Relaxed structures: KTaO3

The amount of Ba in KTaO3 was varied, by putting it in place of one K atom in cells of 35 and 20 atoms. In each cell the atoms and the lattice relaxed.

Ba substituting for K in KTaO3 (Pm-3m), 14.3% Ba, relaxed in PBEsol (Quantum ESPRESSO):
{"group": "R-3", "cell": {"a": 14.967, "c": 6.932}, "sites": [["Ba", "3b", 0, 0, 0.5], ["K", "18f", 0.048, 0.2385, 0.166], ["O", "9d", 0, 0.5, 0.5], ["O", "18f", 0.0236, 0.1183, 0.8311], ["O", "18f", 0.0239, 0.6191, 0.8335], ["O", "18f", 0.0709, 0.858, 0.5001], ["Ta", "3a", 0, 0, 0], ["Ta", "18f", 0.0482, 0.2399, 0.6669]]}

Ba substituting for K in KTaO3 (Pm-3m), 25% Ba, spin-polarized, relaxed in PBEsol (Quantum ESPRESSO):
{"group": "Im-3m", "cell": {"a": 8.023}, "sites": [["Ba", "2a", 0, 0, 0], ["K", "6b", 0, 0, 0.5], ["O", "24h", 0, 0.2484, 0.2484], ["Ta", "8c", 0.25, 0.25, 0.25]]}
